Relaxed structures: BAlSbAs

The Al and B atoms of BAlSbAs were arranged in different patterns on the sites that they share. All patterns used one cell of 16 atoms with 8 of these sites, and the atoms and the lattice relaxed.

BAlSbAs (Pm), Pm order with 50% unlike pairs, relaxed in PBEsol:
{"group": "Pm", "cell": {"a": 6.519, "b": 3.806, "c": 6.607, "beta": 90.03}, "sites": [["Al", "1a", 0.024, 0, 0.6862], ["Al", "1b", 0.9895, 0.5, 0.1465], ["As", "1a", 0.4033, 0, 0.6744], ["As", "1a", 0.8339, 0, 0.9943], ["B", "1a", 0.5133, 0, 0.9845], ["B", "1b", 0.4946, 0.5, 0.5168], ["Sb", "1b", 0.3978, 0.5, 0.1618], ["Sb", "1b", 0.8431, 0.5, 0.5022]]}

BAlSbAs (Pmc21), Pm order with 67% unlike pairs, relaxed in PBEsol:
{"group": "Pmc2_1", "cell": {"a": 3.744, "b": 6.782, "c": 6.406}, "sites": [["Al", "2a", 0, 0.15, 0.0181], ["As", "2a", 0, 0.194, 0.3991], ["B", "2b", 0.5, 0.3365, 0.4881], ["Sb", "2b", 0.5, 0.358, 0.8445]]}

BAlSbAs (Cm), relaxed in PBEsol:
{"group": "Cm", "cell": {"a": 12.735, "b": 7.663, "c": 9.192, "beta": 133.14}, "sites": [["Al", "2a", 0.1685, 0, 0.8644], ["Al", "2a", 0.2425, 0, 0.478], ["Al", "4b", 0.4169, 0.2564, 0.3157], ["As", "4b", 0.1025, 0.2686, 0.3043], ["As", "4b", 0.1717, 0.2759, 0.9963], ["B", "2a", 0.1765, 0.5, 0.8636], ["B", "2a", 0.2244, 0.5, 0.4721], ["B", "4b", 0.0103, 0.2596, 0.0066], ["Sb", "2a", 0.357, 0.5, 0.8422], ["Sb", "2a", 0.3671, 0, 0.8522], ["Sb", "2a", 0.4211, 0.5, 0.5104], ["Sb", "2a", 0.4727, 0, 0.5378]]}
